Tetragonal NaMnTaO4 from first principles

The starting structure is that of LiZnNbO4 (P4122), with Zn replaced by Mn, Nb replaced by Ta, and Li replaced by Na.

Method
VASP relaxed the atoms and the lattice in PBE+U, with PBE PAW potentials (O, Na_pv, Mn_pv, Ta_pv), a 520 eV cutoff, Gaussian smearing of 0.05 eV, U = 3.9 eV on Mn d and 4×4×3 k-points along the computed cell's own vectors. r2SCAN was run once at that geometry, with no U, from the same starting spins. The spins are collinear and spin–orbit coupling is left out, so no moment has an orbital part. An atom's moment is the part within a sphere round it, so the atoms' moments needn't add up to the cell's. In a test, such moments on V to Ni lay typically 0.2 to 0.4 μB from measured ordered moments. In a test, a search of spin orders like the one below ended with antiparallel spins for three in four known antiferromagnets, and with parallel ones for seven in eight ferromagnets.

Computing times, on virtual CPUs of a shared server
Method | k-points | Work | Runs | Total CPU time
PBE+U (VASP) | 4×4×3 | 1 cell of 28 atoms, relaxed | 5 | 2.6 h
r2SCAN (VASP) | 4×4×3 | 1 cell of 28 atoms, fixed geometry | 1 | 39 min
A total includes any relaxation, mostly from another method's geometry, and further runs for band edges, spin states, other properties or references, whose cells and meshes can differ.

The PBE+U formation energy is against the pure elements, each relaxed by the same method but with no U on Mn. It includes the fitted corrections of Wang et al. (2021) that the Materials Project uses: −0.687 eV for each O and −1.668 eV for each Mn. In a test on known compounds, such values lay typically 0.05 eV per atom from measured enthalpies, and over 0.18 in one case of ten. It doesn't show whether the crystal is stable against other compounds.

Results
Property | Method and value
Net spin moment of the 28-atom cell | PBE+U gives 0.00 μB, r2SCAN gives 0.00 μB
Formation energy | PBE+U gives −2.741 eV/atom
Volume | PBE+U gives 13.07 Å³ per atom

In PBE+U the state given has antiparallel spins that cancel, and a gap at the computed k-points. Its spins started with sizes of 5 μB on Mn. The crystal was first relaxed from a start with parallel spins, and two other patterns of signs were then tried at that geometry. The lower lay 6 meV per atom of Mn below the first state, so it was relaxed in its turn and is the one given. The first had parallel spins, with a net moment of 20.00 μB for this cell. So small a difference leaves the true order open. The relaxation kept the symmetry of the atoms and their starting spins. Any distortions of under 0.02 Å were then averaged out.

Structure
The crystal is tetragonal (P4122). Its 28-atom cell in extended XYZ format, in Å:
28
Lattice="6.4806 0 0 0 6.4806 0 0 0 8.7141" pbc="T T T"
O 1.853 6.27 8.517
O 0.211 1.853 1.982
O 6.27 4.627 6.339
O 1.853 0.211 4.554
O 4.627 6.27 0.197
O 4.627 0.211 4.16
O 6.27 1.853 6.732
O 0.211 4.627 2.375
O 1.813 3.372 0.186
O 3.109 1.813 2.364
O 3.372 4.668 6.721
O 1.813 3.109 4.171
O 4.668 3.372 8.528
O 4.668 3.109 4.543
O 3.372 1.813 6.35
O 3.109 4.668 1.993
Na 0 1.528 4.357
Na 4.952 0 6.536
Na 1.528 0 2.179
Na 0 4.952 0
Mn 1.674 1.674 7.625
Mn 4.807 1.674 1.089
Mn 1.674 4.807 5.446
Mn 4.807 4.807 3.268
Ta 3.24 1.495 4.357
Ta 4.985 3.24 6.536
Ta 1.495 3.24 2.179
Ta 3.24 4.985 0

Spin moments in μB, in the same order of atoms:
PBE+U: 0.00 0.00 0.00 0.00 0.00 0.00 0.00 0.00 0.01 −0.01 −0.01 −0.01 −0.01 0.01 0.01 0.01 0.00 0.00 0.00 0.00 4.60 −4.60 −4.60 4.60 0.00 0.00 0.00 0.00
r2SCAN: 0.02 −0.02 −0.02 −0.02 −0.02 0.02 0.02 0.02 0.02 −0.02 −0.02 −0.02 −0.02 0.02 0.02 0.02 0.00 0.00 0.00 0.00 4.51 −4.51 −4.51 4.51 0.00 0.00 0.00 0.00